Cubic LiTlC from first principles

LiTlC was derived from LiAlC (F-43m) by replacing Al by Tl.

Method
r2SCAN: meta-GGA DFT (VASP), gave the structure
PBEsol: plane-wave DFT (Quantum ESPRESSO), relaxed for itself
RPA@r2SCAN: random-phase approximation (VASP), at the r2SCAN geometry

Computing times, on virtual CPUs of a shared Intel Xeon server
Method | k-points | One run
r2SCAN (VASP) | 10×10×10 | not given
PBEsol (Quantum ESPRESSO) | 10×10×10 | 93 s on 1 CPU
TM (VASP) | 10×10×10 | not given
MS2 (GPAW) | 10×10×10 | not given
HSE06 (VASP) | 6×6×6 | not given
LC-ωPBE (VASP) | 6×6×6 | not given
RPA@r2SCAN (VASP) | n/a | not given
One run is the wall time to compute the 3-atom cell from scratch, at fixed geometry with those k-points, plus any analysis of its bands, orbitals and charges, which differs between methods. The RPA's time for a cell covers about twenty starts of its program, on the primitive cell and several k-meshes, which count as one run.

The formation energy's elemental references include diamond-cubic C. The RPA's numerical error is about 5 meV per atom in a crystal with a clear gap and 15 in one without, or at times three times that, so it doesn't resolve smaller differences.

Properties
Property | Method and value
Formation energy (eV/atom) | r2SCAN gives 0.709, PBEsol gives 0.765, RPA@r2SCAN gives 0.726
Volume per atom (Å³) | r2SCAN gives 14.27, PBEsol gives 14.02
Bulk modulus (GPa) | PBEsol gives 82
Shear modulus (GPa) | PBEsol gives 57
Debye temperature from elasticity (K) | PBEsol gives 346

It has no band gap in r2SCAN. LC-ωPBE typically makes a semiconductor's gap 4.5 eV too wide. The hybrid LC-ωPBE in the program VASP disagrees on the band gap, giving 3.15 eV.

Stability
At 0 K, PBEsol finds no imaginary vibration at the zone centre. In r2SCAN it is unstable against its elements.

Structure
The crystal is cubic (F-43m). Its primitive cell in JSON:
{"lattice_angstrom": [[0.0, 2.7762, 2.7762], [2.7762, 0.0, 2.7762], [2.7762, 2.7762, 0.0]], "species": ["Li", "C", "Tl"], "fractional": [[0.0, 0.0, 0.0], [0.75, 0.75, 0.75], [0.5, 0.5, 0.5]]}